Relaxed structures: PbAs2S4

A uniaxial stress strained PbAs2S4 along [001]. Positive strain is tensile. The atoms and the rest of the lattice relaxed, so that the only stress is the imposed one.

PbAs2S4 (Pnma), -0.75% uniaxial strain along [001], relaxed in PBE (VASP):
{"group": "Pnma", "cell": {"a": 9.52, "b": 3.76, "c": 18.435}, "sites": [["As", "4c", 0.0004, 0.25, 0.6165], ["As", "4c", 0.1614, 0.75, 0.9927], ["Pb", "4c", 0.1606, 0.25, 0.1862], ["S", "4c", 0.0071, 0.25, 0.9178], ["S", "4c", 0.1242, 0.25, 0.7222], ["S", "4c", 0.151, 0.25, 0.3541], ["S", "4c", 0.1944, 0.75, 0.5444]]}

PbAs2S4 (Pnma), -1.5% uniaxial strain along [001], relaxed in PBE (VASP):
{"group": "Pnma", "cell": {"a": 9.554, "b": 3.762, "c": 18.295}, "sites": [["As", "4c", 0.0015, 0.25, 0.6158], ["As", "4c", 0.1608, 0.75, 0.9921], ["Pb", "4c", 0.1612, 0.25, 0.1866], ["S", "4c", 0.0065, 0.25, 0.9172], ["S", "4c", 0.124, 0.25, 0.7225], ["S", "4c", 0.1496, 0.25, 0.355], ["S", "4c", 0.1951, 0.75, 0.5438]]}

PbAs2S4 (Pnma), -2.25% uniaxial strain along [001], relaxed in PBE (VASP):
{"group": "Pnma", "cell": {"a": 9.592, "b": 3.764, "c": 18.156}, "sites": [["As", "4c", 0.0027, 0.25, 0.615], ["As", "4c", 0.16, 0.75, 0.9915], ["Pb", "4c", 0.1618, 0.25, 0.187], ["S", "4c", 0.006, 0.25, 0.9166], ["S", "4c", 0.1238, 0.25, 0.7228], ["S", "4c", 0.148, 0.25, 0.3559], ["S", "4c", 0.1959, 0.75, 0.5431]]}

PbAs2S4 (Pnma), -2.25% uniaxial strain along [001], other dimensions held, relaxed in PBE (VASP):
{"group": "Pnma", "cell": {"a": 9.491, "b": 3.757, "c": 18.156}, "sites": [["As", "4c", 0.0003, 0.25, 0.6147], ["As", "4c", 0.1609, 0.75, 0.9913], ["Pb", "4c", 0.1611, 0.25, 0.1875], ["S", "4c", 0.0076, 0.25, 0.9166], ["S", "4c", 0.1216, 0.25, 0.723], ["S", "4c", 0.1523, 0.25, 0.3557], ["S", "4c", 0.1937, 0.75, 0.5435]]}
